Relaxed structures: SrLaC12

In SrLaC12, every Sr atom was replaced by Ca or Ba. Each began in the structure of SrLaC12, and the atoms and the lattice relaxed within its symmetry.

CaLaC12 (P4/mmm), held on the lattice of SrLaC12, relaxed in rev-vdW-DF2 (VASP):
{"group": "P4/mmm", "cell": {"a": 4.376, "c": 10.55}, "sites": [["C", "2h", 0.5, 0.5, 0.1553], ["C", "2h", 0.5, 0.5, 0.4398], ["C", "8t", 0.1436, 0.5, 0.1573], ["Ca", "1a", 0, 0, 0], ["La", "1b", 0, 0, 0.5]]}
